MgZn5S4Se2 (P3m1)

MgZn5S4Se2 was modelled from CdZn5S4Se2 (P3m1; itself made from ZnS by substitution) by replacing Cd by Mg.

Structure relaxed by r2SCAN in our DFT code. Also run on that structure: the hybrid HSE06 (VASP).

Computing times, on virtual CPUs of a shared AMD EPYC server
Method | k-points | One run
r2SCAN (our DFT code) | 8×8×2 | 70 s on 1 CPU
mTASK (VASP) | 8×8×2 | not given
GLLB-SC (GPAW) | 8×8×2 | not given
HSE12+SOC (our DFT code) | 4×4×1 | 3.2 min on 4 CPUs
HSE06 (VASP) | 4×4×1 | not given
One run is the wall time to compute the 12-atom cell from scratch, at fixed geometry with those k-points, plus any analysis of its bands, orbitals and charges, which differs between methods.

The formation energy's elemental references include the S8 molecule. For the thermal conductivity, force constants were fitted to randomly displaced supercells, with k-meshes of their own, for the phonons' Boltzmann equation with three-phonon, four-phonon and isotope scattering. The crystal is perfect, ordered and at its 0 K volume, and conduction and scattering by electrons are left out. With r2SCAN or PBEsol, half of about 90 measured crystals came within a fifth and nine in ten within a factor of 2, not counting the softest and most anharmonic, for which no value is given. A random alloy can conduct several times less than an ordered one, and tens of times less if its masses differ widely. A learned potential lacks long-range dipole forces, and is typically 10 to 25% from DFT.

Property | Method and value
Band gap (eV) | r2SCAN gives 2.22, HSE06 gives 2.81
Formation energy (eV/atom) | r2SCAN gives −1.042
Volume per atom (Å³) | r2SCAN gives 21.12
Mean lattice thermal conductivity at 300 K (W/(m K)) | r2SCAN gives 13.05

In r2SCAN the gap is direct; the valence edge is mainly Se p; the conduction edge is mainly Zn s and S s. Local-orbital LDA in the program GPAW disagrees on the band gap, giving 1.46 eV. mTASK in the program VASP disagrees on the band gap, giving 3.56 eV.

At 0 K, r2SCAN finds no imaginary vibration at the zone centre.

The crystal is trigonal (P3m1). Its primitive cell in extended XYZ format, in Å:
12
Lattice="3.9041 0 0 -1.952 3.381 0 0 0 19.2018" pbc="T T T"
S 0 2.254 18.383
S 1.952 1.127 8.651
S 1.952 1.127 15.318
S 0 2.254 5.581
Zn 0 2.254 16.045
Zn 1.952 1.127 6.312
Zn 1.952 1.127 12.991
Zn 0 2.254 3.253
Zn 0 0 19.112
Se 0 0 12.09
Se 0 0 2.367
Mg 0 0 9.51